Relaxed structures: Ir2PdCuB2

One point defect at a time was put into Ir2PdCuB2: Cu-on-B antisite (next to 1 Cu, 4 Ir and 2 Pd); Ir-on-B antisite (next to 1 Cu, 4 Ir and 2 Pd). The perfect cell has 24 atoms. Its lattice was held, and the atoms relaxed.

A neutral Cu-on-B antisite (next to 1 Cu, 4 Ir and 2 Pd) in Ir2PdCuB2 (Cc), 24-atom cell, relaxed in PBE (VASP):
24
Lattice="-6.636 0 -0.0366 0.0242 -5.038 4.4049 0.0242 5.038 4.4049" pbc="T T T"
Ir -3.99 -0.01 0.169
Pd -1.308 -0.217 0.666
B -4.191 -1.447 1.691
Ir -5.933 2.68 2.325
Ir -5.734 -0.212 2.447
B -0.965 -1.063 2.732
Pd -2.93 0.15 2.85
Cu -4.559 -2.481 3.465
Cu -1.582 2.595 3.591
B -2.595 -3.648 3.865
B -5.852 1.332 3.937
Ir -1.046 -2.421 4.35
Ir -4.128 2.393 4.303
Ir -0.824 0.216 4.594
Cu -5.882 -3.795 4.857
B -2.699 1.005 4.916
Pd -4.62 -0.295 5.026
Cu -6.399 2.549 5.69
Cu -3.294 -2.633 5.806
B -0.949 -1.337 6.152
Ir -2.388 2.541 6.409
Ir -2.508 -0.152 6.743
Pd -6.331 0.299 7.091
B -4.336 -1.088 7.167

A neutral Ir-on-B antisite (next to 1 Cu, 4 Ir and 2 Pd) in Ir2PdCuB2 (Cc), 24-atom cell, relaxed in PBE (VASP):
24
Lattice="-6.636 0 -0.0366 0.0242 -5.038 4.4049 0.0242 5.038 4.4049" pbc="T T T"
Ir -4.094 0.002 0.13
Pd -1.349 -0.286 0.5
B -4.074 -1.375 1.709
Ir -5.731 -0.213 2.391
Ir -6.002 2.676 2.575
B -0.919 -1.102 2.819
Pd -2.822 0.16 2.772
Cu -4.527 -2.551 3.306
Cu -1.729 2.551 3.46
B -2.638 -3.716 3.841
B -5.716 1.186 4.046
Ir -4.091 2.375 4.405
Ir -1.358 -2.304 4.603
Ir -0.784 0.237 4.609
Ir -6.048 -3.589 4.861
Pd -4.494 -0.427 4.855
B -2.656 1.004 4.898
Cu -6.437 2.599 5.575
Cu -3.571 -2.723 5.856
B -0.833 -1.092 6.35
Ir -2.294 2.538 6.458
Ir -2.561 -0.143 6.698
Pd -6.017 0.342 6.94
B -4.297 -1.186 7.184
